Tetragonal Ta4FePt from first principles

The starting structure is a calculated one from the Alexandria database (agm003756939).

Method
Our DFT code relaxed the cell in r2SCAN, with our DFT code's soft PAW datasets, plane waves to 500 eV, Gaussian smearing of 0.1 eV. That geometry also served for the hybrid HSE06 (our DFT code). A copy was also relaxed with PBEsol (our DFT code).

Computing times, on virtual CPUs of a shared AMD EPYC server
Method | k-points | One run
r2SCAN (our DFT code) | 5×5×6 | 49 s on 1 CPU
r2SCAN (VASP) | 5×5×6 | not given
PBEsol (our DFT code) | 5×5×6 | 29 s on 1 CPU
SCAN+rVV10 (VASP) | 5×5×6 | not given
r2SCAN (our DFT code, second run) | 5×5×6 | 38 s on 1 CPU
HSE06 (our DFT code) | 5×5×6 | 50 s on 6 CPUs
One run is the wall time to compute the 12-atom cell from scratch, at fixed geometry with those k-points, plus any analysis of its bands, orbitals and charges, which differs between methods.

The properties listed below are for a state with no moment on Fe. HSE06 tends to make a metal's bands too wide and its moments too large, so a GGA is often nearer to measurement. The density of states is a broadened average over interpolated bands, and can be 20% or more from the value at the Fermi level itself.

Structure
The crystal is tetragonal (P4/mcc). Its primitive cell in POSCAR format:
Ta4FePt
1.0
6.2075 0 0
0 6.2075 0
0 0 5.144
Fe Ta Pt
2 8 2
Direct
0 0 0.25
0 0 0.75
0.147 0.3267 0
0.853 0.6733 0
0.6733 0.147 0
0.3267 0.853 0
0.147 0.6733 0.5
0.853 0.3267 0.5
0.6733 0.853 0.5
0.3267 0.147 0.5
0.5 0.5 0.25
0.5 0.5 0.75

Properties
Property | Method and value
Formation energy (eV/atom) | r2SCAN gives −0.239, PBEsol gives −0.314
Volume per atom (Å³) | r2SCAN gives 16.52, PBEsol gives 16.25
Bulk modulus (GPa) | PBEsol gives 243
Density of states within 0.4 eV of E_F (states/eV per atom) | r2SCAN gives 0.86, HSE06 gives 0.65, PBEsol gives 0.92
Shear modulus (GPa) | PBEsol gives 81
Debye temperature from elasticity (K) | PBEsol gives 292

It has no band gap in r2SCAN. It has none in HSE06 either. The force field EAM disagrees on the shear modulus, giving 50 GPa.

Stability
At 0 K, PBEsol finds no imaginary vibration at the zone centre.